RhCu2Al3 (P4/mmm)

RhCu2Al3 was modelled from RhNi2Al3 (P4/mmm) by replacing Ni by Cu.

How was it computed?
r2SCAN: meta-GGA DFT (our DFT code), gave the structure
PBEsol: plane-wave DFT (our DFT code), relaxed for itself

Computing times, on virtual CPUs of a shared AMD EPYC server
Method | k-points | One run
r2SCAN (our DFT code) | 13×13×4 | 44 s on 1 CPU
PBEsol (our DFT code) | 13×13×4 | 19 s on 1 CPU
rSCAN (GPAW) | 13×13×4 | not given
r2SCAN-L (VASP) | 13×13×4 | not given
HSE06 (our DFT code) | 11×11×3 | 2.9 min on 4 CPUs
M06-SX (VASP) | 10×10×4 | not given
One run is the wall time to compute the 6-atom cell from scratch, at fixed geometry with those k-points, plus any analysis of its bands, orbitals and charges, which differs between methods. M06-SX (VASP) takes its exact exchange from every second k-point along each axis.

The plasma energy is the unscreened one, from the bands' slopes on the Fermi surface, which was sampled on a fine grid of its own, and not on the k-mesh. It is not the plasmon's energy, which is shifted by transitions between bands. Among metals that have been measured, Drude fits to optical data mostly come within 10% of such values for simple and noble metals. They are up to about 40% lower for transition metals and their compounds, and lower still for strongly correlated ones. The mean over directions is a root mean square. The product ρλ of resistivity and mean free path follows from the Fermi surface alone, which was sampled on a fine grid of its own, and not on the k-mesh. It assumes one mean free path λ for all electrons, and gives neither ρ nor λ by itself. The smaller it is, the less resistivity a thin film's or wire's surfaces add. As a guide to real films it is rough: among metals that have been measured, fits to resistivity against thickness match it for some, and are larger for most, at times tenfold. The mean over directions is a harmonic one.

What does the calculation predict?
Method | Formation energy (eV/atom) | Volume per atom (Å³) | Drude plasma energy (mean over directions), in eV | Resistivity times mean free path, ρλ (mean over directions), in 10⁻¹⁶ Ω m²
r2SCAN | −0.534 | 13.04 | 5.88 | 11.5
PBEsol | −0.501 | 13.00 | 5.77 | 11.5

It has no band gap in r2SCAN. It has none in HSE06 or M06-SX either.

What is known of its stability?
At 0 K, PBEsol finds an imaginary vibration in a supercell of 108 atoms, which may only come from too few k-points.

Where are the atoms?
data_RhCu2Al3
_symmetry_space_group_name_H-M 'P4/mmm'
_symmetry_Int_Tables_number 123
_cell_length_a 2.991
_cell_length_b 2.991
_cell_length_c 8.75
_cell_angle_alpha 90
_cell_angle_beta 90
_cell_angle_gamma 90
loop_
_atom_site_label
_atom_site_fract_x
_atom_site_fract_y
_atom_site_fract_z
Al1 0.5 0.5 0.5
Al2 0.5 0.5 0.1663
Cu1 0 0 0.335
Rh1 0 0 0